Relaxed structures: SnS2

In SnS2, every Sn atom was replaced by Ge or Hf. Each began in the structure of SnS2, and the atoms and the lattice relaxed within its symmetry.

GeS2 (Pa-3), relaxed in PBE (VASP):
{"group": "Pa-3", "cell": {"a": 6.048}, "sites": [["Ge", "4a", 0, 0, 0], ["S", "8c", 0.1498, 0.6498, 0.8502]]}

HfS2 (Pa-3), unstable to distortion according to a learned potential, relaxed in PBE (VASP):
{"group": "Pa-3", "cell": {"a": 6.287}, "sites": [["Hf", "4a", 0, 0, 0], ["S", "8c", 0.1522, 0.6522, 0.8478]]}

GeS2 (Pa-3), held on the lattice of SnS2, relaxed in PBE (VASP):
{"group": "Pa-3", "cell": {"a": 6.391}, "sites": [["Ge", "4a", 0, 0, 0], ["S", "8c", 0.1474, 0.6474, 0.8526]]}
